Relaxed structures: ZrTiN2

In ZrTiN2, every Ti atom was replaced by Ge or W. Each began in the structure of ZrTiN2, and the atoms and the lattice relaxed within its symmetry.

ZrWN2 (R-3m), unstable to distortion according to a learned potential, relaxed in PBE (Quantum ESPRESSO):
{"group": "R-3m", "cell": {"a": 3.182, "c": 15.149}, "sites": [["N", "6c", 0, 0, 0.2465], ["W", "3b", 0, 0, 0.5], ["Zr", "3a", 0, 0, 0]]}

ZrWN2 (R-3m), held on the lattice of ZrTiN2, relaxed in PBE (Quantum ESPRESSO):
{"group": "R-3m", "cell": {"a": 3.138, "c": 15.297}, "sites": [["N", "6c", 0, 0, 0.2464], ["W", "3b", 0, 0, 0.5], ["Zr", "3a", 0, 0, 0]]}
